Relaxed structures: Ga4ScAlN6

In Ga4ScAlN6, one N atom in 18 (site 2 of 6) was replaced by C, P or S. All runs used one cell of 36 atoms, in which the atoms and the lattice relaxed.

Ga4ScAlN6 (Cm), relaxed in r2SCAN:
{"group": "Cm", "cell": {"a": 11.782, "b": 3.221, "c": 7.632, "beta": 104.39}, "sites": [["Al", "2a", 0.2235, 0.5, 0.9489], ["Ga", "2a", 0.1126, 0, 0.2185], ["Ga", "2a", 0.2767, 0.5, 0.553], ["Ga", "2a", 0.3853, 0, 0.273], ["Ga", "2a", 0.443, 0, 0.895], ["N", "2a", 0.0155, 0.5, 0.1543], ["N", "2a", 0.0758, 0.5, 0.7857], ["N", "2a", 0.1844, 0, 0.4788], ["N", "2a", 0.238, 0, 0.0873], ["N", "2a", 0.3455, 0.5, 0.8197], ["N", "2a", 0.3966, 0.5, 0.419], ["Sc", "2a", 0.0531, 0, 0.6167]]}

C substituting for N (site 2 of 6) in Ga4ScAlN6 (Cm), 1 in 18, spin-polarized, relaxed in r2SCAN:
36
Lattice="5.9288 -4.8199 0.0359 -5.9288 -4.8199 -0.0359 1.9619 0 -7.4079" pbc="T T T"
Al -0.868 -4.82 -7.081
Al 5.154 -6.439 -7.01
Al 5.154 -3.201 -7.01
Ga 2.419 -8.015 -6.626
Ga 2.478 -4.82 -6.637
Ga 2.419 -1.625 -6.626
N 3.475 -6.438 -6.068
N -2.533 -4.82 -6.103
N 3.475 -3.202 -6.068
C 0.664 -4.82 -5.863
N 0.646 -7.998 -5.82
N 0.646 -1.642 -5.82
Sc 6.51 -4.82 -4.559
Sc 0.562 -6.427 -4.494
Sc 0.562 -3.213 -4.494
Ga 3.732 -6.425 -4.088
Ga -2.206 -4.82 -4.126
Ga 3.732 -3.215 -4.088
N -1.266 -6.425 -3.542
N 4.694 -4.82 -3.532
N -1.266 -3.215 -3.542
N 2.066 -6.428 -3.091
N -3.895 -4.82 -3.147
N 2.066 -3.212 -3.091
Ga 1.888 -8.033 -2.02
Ga 1.918 -4.82 -2.009
Ga 1.888 -1.606 -2.02
Ga -0.912 -6.413 -1.615
Ga 5.027 -4.82 -1.597
Ga -0.912 -3.227 -1.615
N 0.152 -4.82 -1.167
N 0.118 -8.027 -1.145
N 0.118 -1.613 -1.145
N -2.662 -6.427 -0.682
N -2.662 -3.213 -0.682
N 3.297 -4.82 -0.624

C substituting for N (site 2 of 6) in Ga4ScAlN6 (Cm), 1 in 18, spin-polarized, relaxed in PBE:
36
Lattice="5.9856 -4.8636 0.0334 -5.9856 -4.8636 -0.0334 1.9842 0 -7.4796" pbc="T T T"
Al 5.209 -6.496 -7.076
Al -0.867 -4.864 -7.145
Al 5.209 -3.231 -7.076
Ga 2.444 -8.089 -6.687
Ga 2.498 -4.864 -6.696
Ga 2.444 -1.638 -6.687
N -2.547 -4.864 -6.162
N 3.516 -6.496 -6.129
N 3.516 -3.231 -6.129
N 0.651 -8.073 -5.867
C 0.671 -4.864 -5.916
N 0.651 -1.654 -5.867
Sc 6.568 -4.864 -4.604
Sc 0.566 -6.483 -4.541
Sc 0.566 -3.244 -4.541
Ga -2.223 -4.864 -4.166
Ga 3.77 -6.483 -4.129
Ga 3.77 -3.244 -4.129
N -1.267 -6.484 -3.579
N 4.746 -4.864 -3.57
N -1.267 -3.243 -3.579
N -3.937 -4.864 -3.185
N 2.079 -6.486 -3.131
N 2.079 -3.241 -3.131
Ga 1.907 -8.107 -2.042
Ga 1.935 -4.864 -2.03
Ga 1.907 -1.62 -2.042
Ga -0.919 -6.471 -1.63
Ga 5.075 -4.864 -1.613
Ga -0.919 -3.256 -1.63
N 0.12 -8.1 -1.154
N 0.154 -4.864 -1.176
N 0.12 -1.627 -1.154
N -2.686 -6.486 -0.685
N -2.686 -3.241 -0.685
N 3.328 -4.864 -0.628

C substituting for N (site 2 of 6) in Ga4ScAlN6 (Cm), 1 in 18, spin-polarized, relaxed in r2SCAN+D3(BJ):
36
Lattice="5.91 -4.8048 0.0371 -5.91 -4.8048 -0.0371 1.9541 0 -7.3844" pbc="T T T"
Al -0.868 -4.805 -7.059
Al 5.136 -6.418 -6.987
Al 5.136 -3.191 -6.987
Ga 2.41 -7.99 -6.605
Ga 2.469 -4.805 -6.615
Ga 2.41 -1.62 -6.605
N -2.528 -4.805 -6.083
N 3.462 -6.417 -6.048
N 3.462 -3.192 -6.048
N 0.642 -7.972 -5.803
C 0.66 -4.805 -5.845
N 0.642 -1.637 -5.803
Sc 0.561 -6.407 -4.479
Sc 6.49 -4.805 -4.544
Sc 0.561 -3.203 -4.479
Ga 3.721 -6.404 -4.076
Ga -2.199 -4.805 -4.114
Ga 3.721 -3.205 -4.076
N -1.263 -6.405 -3.531
N 4.679 -4.805 -3.52
N -1.263 -3.205 -3.531
N 2.06 -6.407 -3.081
N -3.883 -4.805 -3.137
N 2.06 -3.202 -3.081
Ga 1.881 -8.008 -2.014
Ga 1.911 -4.805 -2.002
Ga 1.881 -1.601 -2.014
Ga -0.91 -6.393 -1.609
Ga 5.01 -4.805 -1.59
Ga -0.91 -3.217 -1.609
N 0.151 -4.805 -1.163
N 0.117 -8.002 -1.142
N 0.117 -1.608 -1.142
N -2.654 -6.406 -0.68
N -2.654 -3.204 -0.68
N 3.286 -4.805 -0.621

P substituting for N (site 2 of 6) in Ga4ScAlN6 (Cm), 1 in 18, relaxed in r2SCAN:
36
Lattice="6.0167 -4.8631 0.0257 -6.0167 -4.8631 -0.0257 2.0039 0 -7.4363" pbc="T T T"
Al -1.003 -4.863 -7.17
Al 5.286 -6.518 -7.056
Al 5.286 -3.208 -7.056
Ga 2.462 -8.066 -6.659
Ga 2.748 -4.863 -6.74
Ga 2.462 -1.661 -6.659
N 3.613 -6.526 -6.119
N -2.607 -4.863 -6.14
N 3.613 -3.2 -6.119
N 0.691 -8.099 -5.856
N 0.691 -1.628 -5.856
P 0.735 -4.863 -5.775
Sc 6.61 -4.863 -4.621
Sc 0.512 -6.715 -4.335
Sc 0.512 -3.011 -4.335
Ga 3.764 -6.475 -4.116
Ga -2.246 -4.863 -4.145
Ga 3.764 -3.251 -4.116
N 4.77 -4.863 -3.576
N -1.358 -6.484 -3.524
N -1.358 -3.243 -3.524
N -3.975 -4.863 -3.169
N 2.126 -6.488 -3.089
N 2.126 -3.238 -3.089
Ga 1.967 -4.863 -2.052
Ga 1.927 -8.106 -2.038
Ga 1.927 -1.62 -2.038
Ga -0.943 -6.452 -1.604
Ga 5.103 -4.863 -1.624
Ga -0.943 -3.274 -1.604
N 0.116 -8.087 -1.171
N 0.18 -4.863 -1.204
N 0.116 -1.639 -1.171
N -2.714 -6.473 -0.701
N -2.714 -3.253 -0.701
N 3.353 -4.863 -0.639

P substituting for N (site 2 of 6) in Ga4ScAlN6 (Cm), 1 in 18, relaxed in PBE:
36
Lattice="6.0722 -4.909 0.0254 -6.0722 -4.909 -0.0254 2.0231 0 -7.5098" pbc="T T T"
Al -1.012 -4.909 -7.246
Al 5.335 -6.58 -7.121
Al 5.335 -3.238 -7.121
Ga 2.774 -4.909 -6.806
Ga 2.482 -8.144 -6.72
Ga 2.482 -1.674 -6.72
N 3.649 -6.588 -6.179
N -2.624 -4.909 -6.201
N 3.649 -3.23 -6.179
N 0.692 -8.178 -5.901
N 0.692 -1.64 -5.901
P 0.738 -4.909 -5.841
Sc 6.665 -4.909 -4.66
Sc 0.519 -6.771 -4.389
Sc 0.519 -3.047 -4.389
Ga 3.802 -6.537 -4.156
Ga -2.26 -4.909 -4.186
Ga 3.802 -3.281 -4.156
N -1.356 -6.546 -3.564
N 4.819 -4.909 -3.611
N -1.356 -3.272 -3.564
N -4.014 -4.909 -3.208
N 2.138 -6.549 -3.13
N 2.138 -3.269 -3.13
Ga 1.943 -8.182 -2.06
Ga 1.984 -4.909 -2.074
Ga 1.943 -1.636 -2.06
Ga -0.95 -6.514 -1.62
Ga 5.149 -4.909 -1.637
Ga -0.95 -3.304 -1.62
N 0.116 -8.165 -1.177
N 0.183 -4.909 -1.214
N 0.116 -1.653 -1.177
N -2.739 -6.537 -0.706
N -2.739 -3.281 -0.706
N 3.382 -4.909 -0.64

P substituting for N (site 2 of 6) in Ga4ScAlN6 (Cm), 1 in 18, relaxed in r2SCAN+D3(BJ):
36
Lattice="5.998 -4.8473 0.0261 -5.998 -4.8473 -0.0261 1.9971 0 -7.4102" pbc="T T T"
Al -1.001 -4.847 -7.143
Al 5.269 -6.497 -7.032
Al 5.269 -3.197 -7.032
Ga 2.739 -4.847 -6.717
Ga 2.455 -8.038 -6.637
Ga 2.455 -1.657 -6.637
N 3.602 -6.505 -6.098
N -2.601 -4.847 -6.118
N 3.602 -3.19 -6.098
N 0.69 -8.07 -5.837
P 0.733 -4.847 -5.751
N 0.69 -1.624 -5.837
Sc 6.59 -4.847 -4.606
Sc 0.509 -6.696 -4.316
Sc 0.509 -2.999 -4.316
Ga 3.752 -6.453 -4.104
Ga -2.24 -4.847 -4.132
Ga 3.752 -3.241 -4.104
N 4.755 -4.847 -3.564
N -1.358 -6.462 -3.511
N -1.358 -3.233 -3.511
N -3.964 -4.847 -3.158
N 2.121 -6.467 -3.077
N 2.121 -3.228 -3.077
Ga 1.921 -8.081 -2.03
Ga 1.961 -4.847 -2.045
Ga 1.921 -1.614 -2.03
Ga -0.941 -6.43 -1.597
Ga 5.088 -4.847 -1.618
Ga -0.941 -3.264 -1.597
N 0.115 -8.06 -1.168
N 0.179 -4.847 -1.201
N 0.115 -1.634 -1.168
N -2.705 -6.452 -0.698
N -2.705 -3.243 -0.698
N 3.343 -4.847 -0.636

S substituting for N (site 2 of 6) in Ga4ScAlN6 (Cm), 1 in 18, relaxed in r2SCAN:
36
Lattice="6.0025 -4.8573 0.0109 -6.0025 -4.8573 -0.0109 2.018 0 -7.4846" pbc="T T T"
Al -1.01 -4.857 -7.265
Al 5.293 -6.506 -7.104
Al 5.293 -3.208 -7.104
Ga 2.833 -4.857 -6.839
Ga 2.463 -8.066 -6.699
Ga 2.463 -1.649 -6.699
N 3.606 -6.509 -6.151
N -2.547 -4.857 -6.164
N 3.606 -3.206 -6.151
N 0.704 -8.082 -5.9
S 0.755 -4.857 -5.898
N 0.704 -1.633 -5.9
Sc 6.578 -4.857 -4.582
Sc 0.529 -6.694 -4.369
Sc 0.529 -3.02 -4.369
Ga -2.244 -4.857 -4.152
Ga 3.784 -6.471 -4.138
Ga 3.784 -3.244 -4.138
N 4.75 -4.857 -3.57
N -1.326 -6.465 -3.542
N -1.326 -3.25 -3.542
N -3.943 -4.857 -3.164
N 2.129 -6.469 -3.125
N 2.129 -3.246 -3.125
Ga 1.906 -8.09 -2.064
Ga 1.966 -4.857 -2.074
Ga 1.906 -1.624 -2.064
Ga -0.936 -6.455 -1.612
Ga 5.088 -4.857 -1.626
Ga -0.936 -3.26 -1.612
N 0.116 -8.08 -1.167
N 0.177 -4.857 -1.202
N 0.116 -1.635 -1.167
N -2.709 -6.47 -0.699
N -2.709 -3.245 -0.699
N 3.323 -4.857 -0.642

S substituting for N (site 2 of 6) in Ga4ScAlN6 (Cm), 1 in 18, relaxed in PBE:
36
Lattice="6.0622 -4.9088 0.0146 -6.0622 -4.9088 -0.0146 2.0335 0 -7.5568" pbc="T T T"
Al -1.035 -4.909 -7.343
Al 5.338 -6.577 -7.166
Al 5.338 -3.24 -7.166
Ga 2.863 -4.909 -6.907
Ga 2.481 -8.15 -6.759
Ga 2.481 -1.668 -6.759
N 3.638 -6.579 -6.209
N -2.579 -4.909 -6.225
N 3.638 -3.238 -6.209
S 0.751 -4.909 -5.966
N 0.696 -8.163 -5.934
N 0.696 -1.655 -5.934
Sc 6.644 -4.909 -4.648
Sc 0.532 -6.74 -4.42
Sc 0.532 -3.077 -4.42
Ga 3.824 -6.539 -4.177
Ga -2.264 -4.909 -4.192
Ga 3.824 -3.279 -4.177
N -1.326 -6.536 -3.58
N 4.813 -4.909 -3.611
N -1.326 -3.281 -3.58
N 2.14 -6.541 -3.165
N -3.993 -4.909 -3.212
N 2.14 -3.277 -3.165
Ga 1.923 -8.178 -2.082
Ga 1.984 -4.909 -2.092
Ga 1.923 -1.64 -2.082
Ga -0.943 -6.524 -1.626
Ga 5.142 -4.909 -1.64
Ga -0.943 -3.294 -1.626
N 0.114 -8.166 -1.172
N 0.178 -4.909 -1.213
N 0.114 -1.651 -1.172
N -2.737 -6.539 -0.702
N -2.737 -3.278 -0.702
N 3.357 -4.909 -0.638

S substituting for N (site 2 of 6) in Ga4ScAlN6 (Cm), 1 in 18, relaxed in r2SCAN+D3(BJ):
36
Lattice="5.9832 -4.8408 0.0105 -5.9832 -4.8408 -0.0105 2.0119 0 -7.4596" pbc="T T T"
Al -1.004 -4.841 -7.239
Al 5.277 -6.484 -7.082
Al 5.277 -3.198 -7.082
Ga 2.824 -4.841 -6.816
Ga 2.456 -8.039 -6.677
Ga 2.456 -1.643 -6.677
N 3.596 -6.488 -6.131
N -2.538 -4.841 -6.142
N 3.596 -3.194 -6.131
N 0.704 -8.054 -5.884
S 0.754 -4.841 -5.876
N 0.704 -1.627 -5.884
Sc 6.556 -4.841 -4.563
Sc 0.527 -6.676 -4.353
Sc 0.527 -3.006 -4.353
Ga 3.772 -6.449 -4.126
Ga -2.237 -4.841 -4.14
Ga 3.772 -3.233 -4.126
N 4.733 -4.841 -3.557
N -1.324 -6.442 -3.529
N -1.324 -3.24 -3.529
N -3.929 -4.841 -3.152
N 2.124 -6.446 -3.115
N 2.124 -3.235 -3.115
Ga 1.9 -8.063 -2.058
Ga 1.959 -4.841 -2.067
Ga 1.9 -1.619 -2.058
Ga -0.934 -6.433 -1.606
Ga 5.071 -4.841 -1.62
Ga -0.934 -3.249 -1.606
N 0.116 -8.052 -1.164
N 0.176 -4.841 -1.198
N 0.116 -1.629 -1.164
N -2.701 -6.448 -0.696
N -2.701 -3.234 -0.696
N 3.312 -4.841 -0.64
